Relaxed structures: Li2Se

Biaxial strain was applied to Li2Se in the (111) plane. Positive strain is tensile. The atoms and the rest of the lattice relaxed, so that the only stress is the imposed one.

Li2Se (Fm-3m), relaxed in PBE+D3(BJ) (Quantum ESPRESSO):
{"group": "Fm-3m", "cell": {"a": 5.858}, "sites": [["Li", "8c", 0.25, 0.25, 0.25], ["Se", "4a", 0, 0, 0]]}

Li2Se (Fm-3m), relaxed in MS2 (GPAW):
{"group": "Fm-3m", "cell": {"a": 5.967}, "sites": [["Li", "8c", 0.25, 0.25, 0.25], ["Se", "4a", 0, 0, 0]]}

Li2Se (Fm-3m), -2% biaxial strain in the (111) plane, relaxed in PBEsol (VASP):
{"group": "R-3m", "cell": {"a": 4.121, "c": 10.394}, "sites": [["Li", "6c", 0, 0, 0.2485], ["Se", "3a", 0, 0, 0]]}

Li2Se (Fm-3m), -2% biaxial strain in the (111) plane, relaxed in PBE+D3(BJ) (Quantum ESPRESSO):
{"group": "R-3m", "cell": {"a": 4.059, "c": 10.233}, "sites": [["Li", "6c", 0, 0, 0.2482], ["Se", "3a", 0, 0, 0]]}

Li2Se (Fm-3m), -2% biaxial strain in the (111) plane, relaxed in MS2 (GPAW):
{"group": "R-3m", "cell": {"a": 4.135, "c": 10.429}, "sites": [["Li", "6c", 0, 0, 0.2485], ["Se", "3a", 0, 0, 0]]}

Li2Se (Fm-3m), -1% biaxial strain in the (111) plane, relaxed in PBEsol (VASP):
{"group": "R-3m", "cell": {"a": 4.163, "c": 10.346}, "sites": [["Li", "6c", 0, 0, 0.2493], ["Se", "3a", 0, 0, 0]]}

Li2Se (Fm-3m), -1% biaxial strain in the (111) plane, relaxed in PBE+D3(BJ) (Quantum ESPRESSO):
{"group": "R-3m", "cell": {"a": 4.101, "c": 10.188}, "sites": [["Li", "6c", 0, 0, 0.2491], ["Se", "3a", 0, 0, 0]]}

Li2Se (Fm-3m), -1% biaxial strain in the (111) plane, relaxed in MS2 (GPAW):
{"group": "R-3m", "cell": {"a": 4.177, "c": 10.382}, "sites": [["Li", "6c", 0, 0, 0.2493], ["Se", "3a", 0, 0, 0]]}

Li2Se (Fm-3m), +1% biaxial strain in the (111) plane, relaxed in PBEsol (VASP):
{"group": "R-3m", "cell": {"a": 4.247, "c": 10.254}, "sites": [["Li", "6c", 0, 0, 0.2507], ["Se", "3a", 0, 0, 0]]}

Li2Se (Fm-3m), +1% biaxial strain in the (111) plane, relaxed in PBE+D3(BJ) (Quantum ESPRESSO):
{"group": "R-3m", "cell": {"a": 4.184, "c": 10.103}, "sites": [["Li", "6c", 0, 0, 0.2509], ["Se", "3a", 0, 0, 0]]}

Li2Se (Fm-3m), +1% biaxial strain in the (111) plane, relaxed in MS2 (GPAW):
{"group": "R-3m", "cell": {"a": 4.261, "c": 10.289}, "sites": [["Li", "6c", 0, 0, 0.2507], ["Se", "3a", 0, 0, 0]]}

Li2Se (Fm-3m), +2% biaxial strain in the (111) plane, relaxed in PBEsol (VASP):
{"group": "R-3m", "cell": {"a": 4.289, "c": 10.209}, "sites": [["Li", "6c", 0, 0, 0.2514], ["Se", "3a", 0, 0, 0]]}

Li2Se (Fm-3m), +2% biaxial strain in the (111) plane, relaxed in PBE+D3(BJ) (Quantum ESPRESSO):
{"group": "R-3m", "cell": {"a": 4.225, "c": 10.059}, "sites": [["Li", "6c", 0, 0, 0.2517], ["Se", "3a", 0, 0, 0]]}

Li2Se (Fm-3m), +2% biaxial strain in the (111) plane, relaxed in MS2 (GPAW):
{"group": "R-3m", "cell": {"a": 4.304, "c": 10.244}, "sites": [["Li", "6c", 0, 0, 0.2513], ["Se", "3a", 0, 0, 0]]}

Li2Se (Fm-3m), +2% biaxial strain in the (111) plane, other dimensions held, relaxed in PBEsol (VASP):
{"group": "R-3m", "cell": {"a": 4.289, "c": 10.3}, "sites": [["Li", "6c", 0, 0, 0.2509], ["Se", "3a", 0, 0, 0]]}

Li2Se (Fm-3m), +2% biaxial strain in the (111) plane, other dimensions held, relaxed in PBE+D3(BJ) (Quantum ESPRESSO):
{"group": "R-3m", "cell": {"a": 4.225, "c": 10.146}, "sites": [["Li", "6c", 0, 0, 0.2511], ["Se", "3a", 0, 0, 0]]}

Li2Se (Fm-3m), +2% biaxial strain in the (111) plane, other dimensions held, relaxed in MS2 (GPAW):
{"group": "R-3m", "cell": {"a": 4.304, "c": 10.335}, "sites": [["Li", "6c", 0, 0, 0.2508], ["Se", "3a", 0, 0, 0]]}
